Relaxed structures: Ge7Si3

One point defect at a time was put into Ge7Si3: Si vacancy (site 1 of 2); Ge vacancy (site 3 of 4). The perfect cell has 50 atoms. Its lattice was held, and the atoms relaxed.

A neutral Si vacancy (site 1 of 2) in Ge7Si3 (I-4m2), 50-atom cell, spin-polarized, relaxed in r2SCAN:
{"group": "I-4", "cell": {"a": 8.857, "c": 27.922}, "sites": [["Ge", "2c", 0, 0.5, 0.25], ["Ge", "4e", 0, 0, 0.1987], ["Ge", "4f", 0, 0.5, 0.0493], ["Ge", "4f", 0, 0.5, 0.6457], ["Ge", "8g", 0.0958, 0.1911, 0.9553], ["Ge", "8g", 0.0995, 0.6993, 0.6983], ["Ge", "8g", 0.0996, 0.1994, 0.1468], ["Ge", "8g", 0.0997, 0.2001, 0.7499], ["Ge", "8g", 0.1, 0.6992, 0.3017], ["Ge", "8g", 0.1008, 0.1991, 0.5493], ["Ge", "8g", 0.1017, 0.2008, 0.3532], ["Si", "4e", 0, 0, 0.4016], ["Si", "8g", 0.0982, 0.7038, 0.9036], ["Si", "8g", 0.0993, 0.7042, 0.0967], ["Si", "8g", 0.1005, 0.6989, 0.5002]]}

A neutral Si vacancy (site 1 of 2) in Ge7Si3 (I-4m2), 50-atom cell, spin-polarized, relaxed in PBEsol:
{"group": "I-4", "cell": {"a": 8.856, "c": 27.876}, "sites": [["Ge", "2c", 0, 0.5, 0.25], ["Ge", "4e", 0, 0, 0.1986], ["Ge", "4f", 0, 0.5, 0.0493], ["Ge", "4f", 0, 0.5, 0.6448], ["Ge", "8g", 0.0919, 0.1834, 0.9577], ["Ge", "8g", 0.0991, 0.699, 0.698], ["Ge", "8g", 0.0996, 0.6991, 0.302], ["Ge", "8g", 0.0997, 0.1994, 0.1465], ["Ge", "8g", 0.0997, 0.2, 0.7498], ["Ge", "8g", 0.1006, 0.1993, 0.5492], ["Ge", "8g", 0.1028, 0.2013, 0.3537], ["Si", "4e", 0, 0, 0.4017], ["Si", "8g", 0.0972, 0.7051, 0.9043], ["Si", "8g", 0.0992, 0.706, 0.0959], ["Si", "8g", 0.102, 0.6984, 0.5004]]}

A neutral Ge vacancy (site 3 of 4) in Ge7Si3 (I-4m2), 50-atom cell, relaxed in r2SCAN:
49
Lattice="7.9221 -3.9611 0 -3.9611 -7.9221 0 -1.9805 5.9416 -13.9612" pbc="T T T"
Si -1.982 -1.96 -13.959
Si 1.982 -2.001 -13.959
Ge -3.961 -1.97 -12.571
Ge 0 -1.981 -12.592
Ge 3.961 -1.991 -12.571
Ge 0.013 1.979 -12.601
Ge 3.948 1.982 -12.601
Si -0.026 -3.959 -11.219
Si -3.961 0 -11.183
Si 0.026 -0.002 -11.219
Si 3.962 0.011 -11.205
Si -0.001 3.95 -11.205
Ge 1.941 -3.962 -9.854
Ge -1.941 0.001 -9.854
Ge -1.995 -3.965 -9.821
Ge 1.995 0.004 -9.821
Ge 5.942 0 -9.829
Ge -1.981 -5.942 -8.371
Ge 2.009 -5.925 -8.392
Ge -1.992 -1.958 -8.396
Ge 1.992 -2.003 -8.396
Ge 5.913 -1.997 -8.392
Ge 0.026 -6.024 -6.966
Ge 0 -1.981 -6.979
Ge -0.026 2.063 -6.966
Ge 3.98 -5.549 -6.938
Ge 3.943 -2.373 -6.938
Ge 3.985 -7.726 -5.581
Ge 3.937 -0.197 -5.581
Ge 0.151 -3.992 -5.533
Ge -0.151 0.031 -5.533
Ge 1.981 -7.922 -4.131
Ge 2.264 -3.953 -4.145
Ge 5.658 -3.969 -4.145
Ge -1.92 -3.935 -4.135
Ge 1.92 -0.026 -4.135
Si -1.981 -5.942 -2.791
Si 1.997 -5.929 -2.772
Si 5.937 -5.927 -2.751
Si 1.985 -1.995 -2.751
Si 5.925 -1.993 -2.772
Ge 3.965 -9.917 -1.398
Ge 3.959 -5.974 -1.372
Ge -0.004 -5.927 -1.398
Ge 0 -1.981 -1.37
Ge 3.963 -1.948 -1.372
Si -3.953 -7.918 0
Si -0.009 -3.965 0
Si 3.961 -3.961 -0.03

A neutral Ge vacancy (site 3 of 4) in Ge7Si3 (I-4m2), 50-atom cell, relaxed in PBEsol:
49
Lattice="7.921 -3.9605 0 -3.9605 -7.921 0 -1.9802 5.9407 -13.9382" pbc="T T T"
Ge -3.96 -1.969 -12.552
Ge 0 -1.98 -12.573
Ge 3.96 -1.992 -12.552
Ge 0.014 1.978 -12.583
Ge 3.947 1.983 -12.583
Si -0.028 -3.957 -11.196
Si -3.96 0 -11.161
Si 0.028 -0.004 -11.196
Si 3.962 0.014 -11.186
Si -0.002 3.946 -11.186
Ge -2 -3.96 -9.798
Ge 1.942 -3.962 -9.831
Ge -1.942 0.002 -9.831
Ge 2 -0.001 -9.798
Ge 5.941 0 -9.803
Ge -1.98 -5.941 -8.354
Ge 2.025 -5.921 -8.362
Ge -2.01 -1.953 -8.363
Ge 2.01 -2.007 -8.363
Ge 5.896 -2 -8.362
Ge 0.03 -6.029 -6.95
Ge 0 -1.98 -6.967
Ge -0.03 2.068 -6.95
Ge 3.977 -5.492 -6.865
Ge 3.944 -2.429 -6.865
Ge 3.986 -7.714 -5.573
Ge 3.935 -0.207 -5.573
Ge 0.164 -3.993 -5.519
Ge -0.164 0.032 -5.519
Ge 2.326 -3.954 -4.192
Ge 5.595 -3.967 -4.192
Ge 1.98 -7.921 -4.122
Ge -1.914 -3.931 -4.129
Ge 1.914 -0.029 -4.129
Si -1.98 -5.941 -2.791
Si 2.002 -5.915 -2.784
Si 5.932 -5.912 -2.762
Si 1.989 -2.009 -2.762
Si 5.919 -2.006 -2.784
Ge 3.96 -9.92 -1.406
Ge 3.959 -5.974 -1.377
Ge 0 -5.921 -1.406
Ge 0 -1.98 -1.382
Ge 3.962 -1.947 -1.377
Si -3.949 -7.919 -0.005
Si 0 -7.898 -0.005
Si 3.961 -7.944 -0.005
Si -0.012 -3.963 -0.005
Si 3.96 -3.96 -0.037
